Relaxed structures: Zr2Pd2Ag2InAl

In Zr2Pd2Ag2InAl, one In atom in 4 was replaced by Cd, Sn or Pb. All runs used one cell of 32 atoms, in which the atoms and the lattice relaxed.

Zr2Pd2Ag2InAl (P-4m2), relaxed in PBEsol:
{"group": "P-4m2", "cell": {"a": 4.588, "c": 6.634}, "sites": [["Ag", "2g", 0, 0.5, 0.7394], ["Al", "1d", 0, 0, 0.5], ["In", "1b", 0.5, 0.5, 0], ["Pd", "2g", 0, 0.5, 0.2674], ["Zr", "1a", 0, 0, 0], ["Zr", "1c", 0.5, 0.5, 0.5]]}

Zr2Pd2Ag2InAl (P-4m2), relaxed in r2SCAN+rVV10:
{"group": "P-4m2", "cell": {"a": 4.608, "c": 6.648}, "sites": [["Ag", "2g", 0, 0.5, 0.7395], ["Al", "1d", 0, 0, 0.5], ["In", "1b", 0.5, 0.5, 0], ["Pd", "2g", 0, 0.5, 0.2672], ["Zr", "1a", 0, 0, 0], ["Zr", "1c", 0.5, 0.5, 0.5]]}

Zr2Pd2Ag2InAl (P-4m2), relaxed in HSE06:
{"group": "P-4m2", "cell": {"a": 4.627, "c": 6.67}, "sites": [["Ag", "2g", 0, 0.5, 0.7396], ["Al", "1d", 0, 0, 0.5], ["In", "1b", 0.5, 0.5, 0], ["Pd", "2g", 0, 0.5, 0.2674], ["Zr", "1a", 0, 0, 0], ["Zr", "1c", 0.5, 0.5, 0.5]]}

Zr2Pd2Ag2InAl (P-4m2), relaxed in HSE12s:
{"group": "P-4m2", "cell": {"a": 4.627, "c": 6.668}, "sites": [["Ag", "2g", 0, 0.5, 0.74], ["Al", "1d", 0, 0, 0.5], ["In", "1b", 0.5, 0.5, 0], ["Pd", "2g", 0, 0.5, 0.2676], ["Zr", "1a", 0, 0, 0], ["Zr", "1c", 0.5, 0.5, 0.5]]}

Cd substituting for In in Zr2Pd2Ag2InAl (P-4m2), 1 in 4, relaxed in r2SCAN:
{"group": "I-4m2", "cell": {"a": 9.262, "c": 13.291}, "sites": [["Ag", "8i", 0, 0.2482, 0.1292], ["Ag", "8i", 0, 0.2499, 0.6301], ["Al", "8h", 0.2497, 0.2503, 0.25], ["Cd", "2a", 0, 0, 0], ["In", "2b", 0, 0, 0.5], ["In", "4f", 0, 0.5, 0.0002], ["Pd", "8i", 0, 0.2503, 0.3659], ["Pd", "8i", 0, 0.2511, 0.8653], ["Zr", "2c", 0, 0.5, 0.25], ["Zr", "2d", 0, 0.5, 0.75], ["Zr", "4e", 0, 0, 0.2499], ["Zr", "8g", 0.2498, 0.2498, 0]]}

Cd substituting for In in Zr2Pd2Ag2InAl (P-4m2), 1 in 4, relaxed in PBEsol:
{"group": "I-4m2", "cell": {"a": 9.196, "c": 13.187}, "sites": [["Ag", "8i", 0, 0.2484, 0.1293], ["Ag", "8i", 0, 0.2498, 0.6301], ["Al", "8h", 0.2498, 0.2502, 0.25], ["Cd", "2a", 0, 0, 0], ["In", "2b", 0, 0, 0.5], ["In", "4f", 0, 0.5, 0.0002], ["Pd", "8i", 0, 0.2502, 0.3663], ["Pd", "8i", 0, 0.2511, 0.8657], ["Zr", "2c", 0, 0.5, 0.25], ["Zr", "2d", 0, 0.5, 0.75], ["Zr", "4e", 0, 0, 0.2497], ["Zr", "8g", 0.2496, 0.2496, 0]]}

Cd substituting for In in Zr2Pd2Ag2InAl (P-4m2), 1 in 4, relaxed in r2SCAN+rVV10:
{"group": "I-4m2", "cell": {"a": 9.23, "c": 13.229}, "sites": [["Ag", "8i", 0, 0.2482, 0.1292], ["Ag", "8i", 0, 0.2499, 0.63], ["Al", "8h", 0.2497, 0.2503, 0.25], ["Cd", "2a", 0, 0, 0], ["In", "2b", 0, 0, 0.5], ["In", "4f", 0, 0.5, 0.0002], ["Pd", "8i", 0, 0.2502, 0.3664], ["Pd", "8i", 0, 0.251, 0.8657], ["Zr", "2c", 0, 0.5, 0.25], ["Zr", "2d", 0, 0.5, 0.75], ["Zr", "4e", 0, 0, 0.2498], ["Zr", "8g", 0.2497, 0.2497, 0]]}

Cd substituting for In in Zr2Pd2Ag2InAl (P-4m2), 1 in 4, relaxed in HSE06:
{"group": "I-4m2", "cell": {"a": 9.277, "c": 13.26}, "sites": [["Ag", "8i", 0, 0.2486, 0.1294], ["Ag", "8i", 0, 0.2499, 0.6299], ["Al", "8h", 0.2497, 0.2503, 0.25], ["Cd", "2a", 0, 0, 0], ["In", "2b", 0, 0, 0.5], ["In", "4f", 0, 0.5, 0.0002], ["Pd", "8i", 0, 0.2502, 0.3664], ["Pd", "8i", 0, 0.2514, 0.8653], ["Zr", "2c", 0, 0.5, 0.25], ["Zr", "2d", 0, 0.5, 0.75], ["Zr", "4e", 0, 0, 0.2498], ["Zr", "8g", 0.2497, 0.2497, 0]]}

Cd substituting for In in Zr2Pd2Ag2InAl (P-4m2), 1 in 4, relaxed in HSE12s:
{"group": "I-4m2", "cell": {"a": 9.278, "c": 13.258}, "sites": [["Ag", "8i", 0, 0.2486, 0.1292], ["Ag", "8i", 0, 0.2499, 0.6298], ["Al", "8h", 0.2497, 0.2503, 0.25], ["Cd", "2a", 0, 0, 0], ["In", "2b", 0, 0, 0.5], ["In", "4f", 0, 0.5, 0.0002], ["Pd", "8i", 0, 0.2503, 0.3663], ["Pd", "8i", 0, 0.2515, 0.8652], ["Zr", "2c", 0, 0.5, 0.25], ["Zr", "2d", 0, 0.5, 0.75], ["Zr", "4e", 0, 0, 0.2499], ["Zr", "8g", 0.2498, 0.2498, 0]]}

Sn substituting for In in Zr2Pd2Ag2InAl (P-4m2), 1 in 4, relaxed in r2SCAN:
{"group": "I-4m2", "cell": {"a": 9.232, "c": 13.412}, "sites": [["Ag", "8i", 0, 0.2492, 0.6295], ["Ag", "8i", 0, 0.2528, 0.1322], ["Al", "8h", 0.2496, 0.2504, 0.75], ["In", "2b", 0, 0, 0.5], ["In", "4f", 0, 0.5, 0.5002], ["Pd", "8i", 0, 0.249, 0.3667], ["Pd", "8i", 0, 0.2494, 0.8661], ["Sn", "2a", 0, 0, 0], ["Zr", "2c", 0, 0.5, 0.25], ["Zr", "2d", 0, 0.5, 0.75], ["Zr", "4e", 0, 0, 0.2499], ["Zr", "8g", 0.2489, 0.2489, 0]]}

Sn substituting for In in Zr2Pd2Ag2InAl (P-4m2), 1 in 4, relaxed in PBEsol:
{"group": "I-4m2", "cell": {"a": 9.167, "c": 13.308}, "sites": [["Ag", "8i", 0, 0.2493, 0.6295], ["Ag", "8i", 0, 0.2526, 0.1321], ["Al", "8h", 0.2496, 0.2504, 0.75], ["In", "2b", 0, 0, 0.5], ["In", "4f", 0, 0.5, 0.5002], ["Pd", "8i", 0, 0.2491, 0.367], ["Pd", "8i", 0, 0.2492, 0.8666], ["Sn", "2a", 0, 0, 0], ["Zr", "2c", 0, 0.5, 0.25], ["Zr", "2d", 0, 0.5, 0.75], ["Zr", "4e", 0, 0, 0.2499], ["Zr", "8g", 0.2489, 0.2489, 0]]}

Sn substituting for In in Zr2Pd2Ag2InAl (P-4m2), 1 in 4, relaxed in r2SCAN+rVV10:
{"group": "I-4m2", "cell": {"a": 9.208, "c": 13.327}, "sites": [["Ag", "8i", 0, 0.2492, 0.6294], ["Ag", "8i", 0, 0.2528, 0.1321], ["Al", "8h", 0.2496, 0.2504, 0.75], ["In", "2b", 0, 0, 0.5], ["In", "4f", 0, 0.5, 0.5002], ["Pd", "8i", 0, 0.249, 0.3671], ["Pd", "8i", 0, 0.2493, 0.8666], ["Sn", "2a", 0, 0, 0], ["Zr", "2c", 0, 0.5, 0.25], ["Zr", "2d", 0, 0.5, 0.75], ["Zr", "4e", 0, 0, 0.2498], ["Zr", "8g", 0.2489, 0.2489, 0]]}

Sn substituting for In in Zr2Pd2Ag2InAl (P-4m2), 1 in 4, relaxed in HSE06:
{"group": "I-4m2", "cell": {"a": 9.238, "c": 13.389}, "sites": [["Ag", "8i", 0, 0.2494, 0.6295], ["Ag", "8i", 0, 0.2524, 0.1319], ["Al", "8h", 0.2496, 0.2504, 0.75], ["In", "2b", 0, 0, 0.5], ["In", "4f", 0, 0.5, 0.5002], ["Pd", "8i", 0, 0.2487, 0.8671], ["Pd", "8i", 0, 0.2491, 0.3671], ["Sn", "2a", 0, 0, 0], ["Zr", "2c", 0, 0.5, 0.25], ["Zr", "2d", 0, 0.5, 0.75], ["Zr", "4e", 0, 0, 0.25], ["Zr", "8g", 0.2491, 0.2491, 0]]}

Sn substituting for In in Zr2Pd2Ag2InAl (P-4m2), 1 in 4, relaxed in HSE12s:
{"group": "I-4m2", "cell": {"a": 9.244, "c": 13.367}, "sites": [["Ag", "8i", 0, 0.2494, 0.6293], ["Ag", "8i", 0, 0.2523, 0.1316], ["Al", "8h", 0.2496, 0.2504, 0.75], ["In", "2b", 0, 0, 0.5], ["In", "4f", 0, 0.5, 0.5002], ["Pd", "8i", 0, 0.2487, 0.8669], ["Pd", "8i", 0, 0.2491, 0.3669], ["Sn", "2a", 0, 0, 0], ["Zr", "2c", 0, 0.5, 0.25], ["Zr", "2d", 0, 0.5, 0.75], ["Zr", "4e", 0, 0, 0.2499], ["Zr", "8g", 0.2491, 0.2491, 0]]}

Pb substituting for In in Zr2Pd2Ag2InAl (P-4m2), 1 in 4, relaxed in r2SCAN:
{"group": "I-4m2", "cell": {"a": 9.234, "c": 13.475}, "sites": [["Ag", "8i", 0, 0.2488, 0.6291], ["Ag", "8i", 0, 0.2555, 0.1335], ["Al", "8h", 0.2496, 0.2504, 0.75], ["In", "2b", 0, 0, 0.5], ["In", "4f", 0, 0.5, 0.5003], ["Pb", "2a", 0, 0, 0], ["Pd", "8i", 0, 0.2484, 0.3669], ["Pd", "8i", 0, 0.254, 0.8633], ["Zr", "2c", 0, 0.5, 0.25], ["Zr", "2d", 0, 0.5, 0.75], ["Zr", "4e", 0, 0, 0.2498], ["Zr", "8g", 0.2489, 0.2489, 0]]}

Pb substituting for In in Zr2Pd2Ag2InAl (P-4m2), 1 in 4, relaxed in PBEsol:
{"group": "I-4m2", "cell": {"a": 9.17, "c": 13.366}, "sites": [["Ag", "8i", 0, 0.2487, 0.6292], ["Ag", "8i", 0, 0.2553, 0.1335], ["Al", "8h", 0.2495, 0.2505, 0.75], ["In", "2b", 0, 0, 0.5], ["In", "4f", 0, 0.5, 0.5003], ["Pb", "2a", 0, 0, 0], ["Pd", "8i", 0, 0.2485, 0.3672], ["Pd", "8i", 0, 0.2538, 0.8638], ["Zr", "2c", 0, 0.5, 0.25], ["Zr", "2d", 0, 0.5, 0.75], ["Zr", "4e", 0, 0, 0.2497], ["Zr", "8g", 0.2489, 0.2489, 0]]}

Pb substituting for In in Zr2Pd2Ag2InAl (P-4m2), 1 in 4, relaxed in r2SCAN+rVV10:
{"group": "I-4m2", "cell": {"a": 9.212, "c": 13.384}, "sites": [["Ag", "8i", 0, 0.2487, 0.6291], ["Ag", "8i", 0, 0.2554, 0.1334], ["Al", "8h", 0.2496, 0.2504, 0.75], ["In", "2b", 0, 0, 0.5], ["In", "4f", 0, 0.5, 0.5003], ["Pb", "2a", 0, 0, 0], ["Pd", "8i", 0, 0.2484, 0.3673], ["Pd", "8i", 0, 0.254, 0.8639], ["Zr", "2c", 0, 0.5, 0.25], ["Zr", "2d", 0, 0.5, 0.75], ["Zr", "4e", 0, 0, 0.2497], ["Zr", "8g", 0.2489, 0.2489, 0]]}

Pb substituting for In in Zr2Pd2Ag2InAl (P-4m2), 1 in 4, relaxed in HSE06:
{"group": "I-4m2", "cell": {"a": 9.243, "c": 13.441}, "sites": [["Ag", "8i", 0, 0.249, 0.6291], ["Ag", "8i", 0, 0.2549, 0.1332], ["Al", "8h", 0.2495, 0.2505, 0.75], ["In", "2b", 0, 0, 0.5], ["In", "4f", 0, 0.5, 0.5002], ["Pb", "2a", 0, 0, 0], ["Pd", "8i", 0, 0.2486, 0.3672], ["Pd", "8i", 0, 0.2532, 0.8643], ["Zr", "2c", 0, 0.5, 0.25], ["Zr", "2d", 0, 0.5, 0.75], ["Zr", "4e", 0, 0, 0.25], ["Zr", "8g", 0.2491, 0.2491, 0]]}

Pb substituting for In in Zr2Pd2Ag2InAl (P-4m2), 1 in 4, relaxed in HSE12s:
{"group": "I-4m2", "cell": {"a": 9.249, "c": 13.42}, "sites": [["Ag", "8i", 0, 0.2491, 0.629], ["Ag", "8i", 0, 0.2547, 0.1329], ["Al", "8h", 0.2496, 0.2504, 0.75], ["In", "2b", 0, 0, 0.5], ["In", "4f", 0, 0.5, 0.5002], ["Pb", "2a", 0, 0, 0], ["Pd", "8i", 0, 0.2486, 0.3671], ["Pd", "8i", 0, 0.2533, 0.8641], ["Zr", "2c", 0, 0.5, 0.25], ["Zr", "2d", 0, 0.5, 0.75], ["Zr", "4e", 0, 0, 0.25], ["Zr", "8g", 0.2491, 0.2491, 0]]}
